Trigonal BiSbNi2O6 from first principles

The starting structure is that of InSbNi2O6 (R3), with In replaced by Bi.

Method
VASP relaxed the atoms and the lattice in PBE+U, with PBE PAW potentials (O, Ni_pv, Sb, Bi), a 520 eV cutoff, Gaussian smearing of 0.05 eV, U = 6.2 eV on Ni d and 5×5×5 k-points along the computed cell's own vectors. r2SCAN was run once at that geometry, with no U, from the same starting spins. The spins are collinear and spin–orbit coupling is left out, so no moment has an orbital part. An atom's moment is the part within a sphere round it, so the atoms' moments needn't add up to the cell's. In a test, such moments on V to Ni lay typically 0.2 to 0.4 μB from measured ordered moments. In a test, a search of spin orders like the one below ended with antiparallel spins for three in four known antiferromagnets, and with parallel ones for seven in eight ferromagnets.

Computing times, on virtual CPUs of a shared server
Method | k-points | Work | Runs | Total CPU time
PBE+U (VASP) | 5×5×5 | 1 cell of 10 atoms, relaxed | 14 | 2.5 h
r2SCAN (VASP) | 5×5×5 | 1 cell of 10 atoms, fixed geometry | 1 | 5.9 min
A total includes any relaxation, mostly from another method's geometry, and further runs for band edges, spin states, other properties or references, whose cells and meshes can differ.

The PBE+U formation energy is against the pure elements, each relaxed by the same method but with no U on Ni. It includes the fitted corrections of Wang et al. (2021) that the Materials Project uses: −0.687 eV for each O and −2.541 eV for each Ni. In a test on known compounds, such values lay typically 0.05 eV per atom from measured enthalpies, and over 0.18 in one case of ten. It doesn't show whether the crystal is stable against other compounds.

Structure
The crystal is trigonal (R3). Its 10-atom cell in extended XYZ format, in Å:
10
Lattice="2.697 1.5571 4.8777 -2.697 1.5571 4.8777 0 -3.1142 4.8777" pbc="T T T"
O -0.897 1.607 8.43
O -0.943 -1.58 8.43
O 1.84 -0.027 8.43
O 0.571 -1.416 5.836
O 0.941 1.202 5.836
O -1.511 0.214 5.836
Ni 0 0 14.607
Ni 0 0 7.419
Sb 0 0 4.463
Bi 0 0 11.544

Spin moments in μB, in the same order of atoms:
PBE+U: 0.00 0.00 0.00 0.00 0.00 0.00 1.77 −1.78 0.00 0.00
r2SCAN: 0.00 0.00 0.00 0.00 0.00 0.00 1.63 −1.64 0.00 0.00

Results
Net spin moment of the 10-atom cell: PBE+U gives 0.00 μB, r2SCAN gives 0.00 μB
Formation energy: PBE+U gives −1.577 eV/atom
Volume: PBE+U gives 12.29 Å³ per atom

In PBE+U the state given has antiparallel spins that cancel, and a gap at the computed k-points. Its spins started with sizes of 3 μB on Ni. The crystal was first relaxed from a start with parallel spins, and two other patterns of signs were then tried at that geometry. The lower lay 21 meV per atom of Ni below the first state, so it was relaxed in its turn and is the one given. The first had parallel spins, with a net moment of 4.00 μB for this cell. An order that wasn't tried may lie lower. The relaxation kept the symmetry of the atoms and their starting spins. Any distortions of under 0.02 Å were then averaged out.